Relaxed structures: KLaZr2O6

In KLaZr2O6, every La atom was replaced by Sc or Bi. Each began in the structure of KLaZr2O6, and the atoms and the lattice relaxed within its symmetry.

KBiZr2O6 (P4/mmm), unstable to distortion according to a learned potential, relaxed in PBE (VASP):
{"group": "P4/mmm", "cell": {"a": 4.155, "c": 8.321}, "sites": [["Bi", "1c", 0.5, 0.5, 0], ["K", "1d", 0.5, 0.5, 0.5], ["O", "1a", 0, 0, 0], ["O", "1b", 0, 0, 0.5], ["O", "4i", 0, 0.5, 0.2176], ["Zr", "2g", 0, 0, 0.2501]]}
